Relaxed structures: Sc6Se5

In Sc6Se5, every Sc atom was replaced by In, Lu or Bi. Each began in the structure of Sc6Se5, and the atoms and the lattice relaxed within its symmetry.

Sc6Se5 (C2/m), relaxed in GAM (VASP):
{"group": "C2/m", "cell": {"a": 6.678, "b": 11.515, "c": 6.679, "beta": 110.0}, "sites": [["Sc", "4i", 0.2297, 0.5, 0.2493], ["Sc", "8j", 0.2194, 0.3505, 0.722], ["Se", "2a", 0, 0, 0], ["Se", "4g", 0, 0.3211, 0], ["Se", "4h", 0, 0.1636, 0.5]]}

Sc6Se5 (C2/m), relaxed in r2SCAN (our DFT code):
{"group": "C2/m", "cell": {"a": 6.591, "b": 11.406, "c": 6.605, "beta": 109.62}, "sites": [["Sc", "4i", 0.2485, 0.5, 0.2474], ["Sc", "8j", 0.2463, 0.334, 0.7454], ["Se", "2a", 0, 0, 0], ["Se", "4g", 0, 0.3306, 0], ["Se", "4h", 0, 0.1653, 0.5]]}

Sc6Se5 (C2/m), relaxed in HSE12s+SOC (our DFT code):
{"group": "C2/m", "cell": {"a": 6.558, "b": 11.357, "c": 6.574, "beta": 109.74}, "sites": [["Sc", "4i", 0.2462, 0.5, 0.2469], ["Sc", "8j", 0.2441, 0.335, 0.7436], ["Se", "2a", 0, 0, 0], ["Se", "4g", 0, 0.3291, 0], ["Se", "4h", 0, 0.1646, 0.5]]}

Sc6Se5 (C2/m), relaxed in HSE06 (our DFT code):
{"group": "C2/m", "cell": {"a": 6.564, "b": 11.359, "c": 6.579, "beta": 109.67}, "sites": [["Sc", "4i", 0.2483, 0.5, 0.2462], ["Sc", "8j", 0.2459, 0.3339, 0.7452], ["Se", "2a", 0, 0, 0], ["Se", "4g", 0, 0.33, 0], ["Se", "4h", 0, 0.1649, 0.5]]}

In6Se5 (C2/m), unstable to distortion according to a learned potential, relaxed in r2SCAN (our DFT code):
{"group": "C2/m", "cell": {"a": 7.058, "b": 12.202, "c": 7.144, "beta": 108.74}, "sites": [["In", "4i", 0.1849, 0.5, 0.3317], ["In", "8j", 0.2372, 0.1658, 0.2378], ["Se", "2a", 0, 0, 0], ["Se", "4g", 0, 0.3314, 0], ["Se", "4h", 0, 0.1742, 0.5]]}

In6Se5 (C2/m), unstable to distortion according to a learned potential, relaxed in HSE06 (our DFT code):
{"group": "C2/m", "cell": {"a": 7.058, "b": 12.184, "c": 7.155, "beta": 108.6}, "sites": [["In", "4i", 0.1839, 0.5, 0.3363], ["In", "8j", 0.2351, 0.1666, 0.2359], ["Se", "2a", 0, 0, 0], ["Se", "4g", 0, 0.3319, 0], ["Se", "4h", 0, 0.1756, 0.5]]}

Lu6Se5 (C2/m), relaxed in HSE06 (our DFT code):
{"group": "C2/m", "cell": {"a": 6.824, "b": 11.815, "c": 6.818, "beta": 110.07}, "sites": [["Lu", "4i", 0.2328, 0.5, 0.2518], ["Lu", "8j", 0.2307, 0.3414, 0.7319], ["Se", "2a", 0, 0, 0], ["Se", "4g", 0, 0.3209, 0], ["Se", "4h", 0, 0.1622, 0.5]]}

Bi6Se5 (C2/m), unstable to distortion according to a learned potential, relaxed in GAM (VASP):
{"group": "C2/m", "cell": {"a": 7.471, "b": 13.721, "c": 7.512, "beta": 108.73}, "sites": [["Bi", "4i", 0.2235, 0.5, 0.2619], ["Bi", "8j", 0.2013, 0.3828, 0.6985], ["Se", "2a", 0, 0, 0], ["Se", "4g", 0, 0.3502, 0], ["Se", "4h", 0, 0.1542, 0.5]]}

Bi6Se5 (C2/m), unstable to distortion according to a learned potential, relaxed in r2SCAN (our DFT code):
{"group": "C2/m", "cell": {"a": 7.252, "b": 13.059, "c": 7.302, "beta": 108.6}, "sites": [["Bi", "4i", 0.2306, 0.5, 0.2547], ["Bi", "8j", 0.1969, 0.3772, 0.6984], ["Se", "2a", 0, 0, 0], ["Se", "4g", 0, 0.3419, 0], ["Se", "4h", 0, 0.1571, 0.5]]}

Bi6Se5 (C2/m), unstable to distortion according to a learned potential, relaxed in HSE12s+SOC (our DFT code):
{"group": "C2/m", "cell": {"a": 7.208, "b": 12.676, "c": 7.414, "beta": 108.76}, "sites": [["Bi", "4i", 0.2248, 0.5, 0.2546], ["Bi", "8j", 0.2036, 0.3674, 0.7102], ["Se", "2a", 0, 0, 0], ["Se", "4g", 0, 0.3367, 0], ["Se", "4h", 0, 0.1653, 0.5]]}

Bi6Se5 (C2/m), unstable to distortion according to a learned potential, relaxed in HSE06 (our DFT code):
{"group": "C2/m", "cell": {"a": 7.219, "b": 13.02, "c": 7.263, "beta": 108.65}, "sites": [["Bi", "4i", 0.2298, 0.5, 0.2559], ["Bi", "8j", 0.1983, 0.3772, 0.6988], ["Se", "2a", 0, 0, 0], ["Se", "4g", 0, 0.3431, 0], ["Se", "4h", 0, 0.1582, 0.5]]}

Lu6Se5 (C2/m), held on the lattice of Sc6Se5, relaxed in PBEsol (our DFT code):
{"group": "C2/m", "cell": {"a": 6.523, "b": 11.273, "c": 6.535, "beta": 109.49}, "sites": [["Lu", "4i", 0.2331, 0.5, 0.2455], ["Lu", "8j", 0.2315, 0.3418, 0.732], ["Se", "2a", 0, 0, 0], ["Se", "4g", 0, 0.3199, 0], ["Se", "4h", 0, 0.1617, 0.5]]}

Lu6Se5 (C2/m), held on the lattice of Sc6Se5, relaxed in r2SCAN (our DFT code):
{"group": "C2/m", "cell": {"a": 6.59, "b": 11.405, "c": 6.606, "beta": 109.62}, "sites": [["Lu", "4i", 0.2319, 0.5, 0.2494], ["Lu", "8j", 0.2301, 0.3428, 0.7309], ["Se", "2a", 0, 0, 0], ["Se", "4g", 0, 0.3202, 0], ["Se", "4h", 0, 0.1622, 0.5]]}

Lu6Se5 (C2/m), held on the lattice of Sc6Se5, relaxed in HSE06 (our DFT code):
{"group": "C2/m", "cell": {"a": 6.564, "b": 11.36, "c": 6.577, "beta": 109.69}, "sites": [["Lu", "4i", 0.2333, 0.5, 0.2472], ["Lu", "8j", 0.2312, 0.342, 0.7319], ["Se", "2a", 0, 0, 0], ["Se", "4g", 0, 0.3201, 0], ["Se", "4h", 0, 0.162, 0.5]]}
